Computed properties of CdGeBi2 (P-4m2)

The starting structure is that of InBi (P4/nmm), with In replaced by equal parts of Cd and Ge in one ordered arrangement.

How was it computed?
VASP relaxed the cell in LDA, with PBE PAW potentials (Ge_d, Cd, Bi_d), a 500 eV cutoff, Gaussian smearing of 0.1 eV. A copy was also relaxed with PBE (Quantum ESPRESSO).

Computing times, on virtual CPUs of a shared server
Method | k-points | One run
LDA (VASP) | 9×9×7 | not given
PBE (Quantum ESPRESSO) | 9×9×7 | 73 s on 2 CPUs
SCAN (VASP) | 9×9×7 | not given
One run is the wall time to compute the 4-atom cell from scratch, at fixed geometry with those k-points, plus any analysis of its bands, orbitals and charges, which differs between methods.

The density of states is a broadened average over interpolated bands, and can be 20% or more from the value at the Fermi level itself. LDA: This metal's shear constants change too much with the k-mesh or smearing to give.

Where are the atoms?
data_CdGeBi2
_symmetry_space_group_name_H-M 'P-4m2'
_symmetry_Int_Tables_number 115
_cell_length_a 4.373
_cell_length_b 4.373
_cell_length_c 5.576
_cell_angle_alpha 90
_cell_angle_beta 90
_cell_angle_gamma 90
loop_
_atom_site_label
_atom_site_fract_x
_atom_site_fract_y
_atom_site_fract_z
Ge1 0 0 0
Cd1 0.5 0.5 0
Bi1 0.5 0 0.3625

What is known of its stability?
In LDA it is unstable against its elements.

What does the calculation predict?
Formation energy (eV/atom): LDA gives 0.165, PBE gives 0.155
Bulk modulus (GPa): LDA gives 48
Density of states within 0.4 eV of E_F (states/eV per atom): LDA gives 0.47, PBE gives 0.51

The machine-learned potential PET-OMAD-S has no result, as it relaxes the crystal to another structure.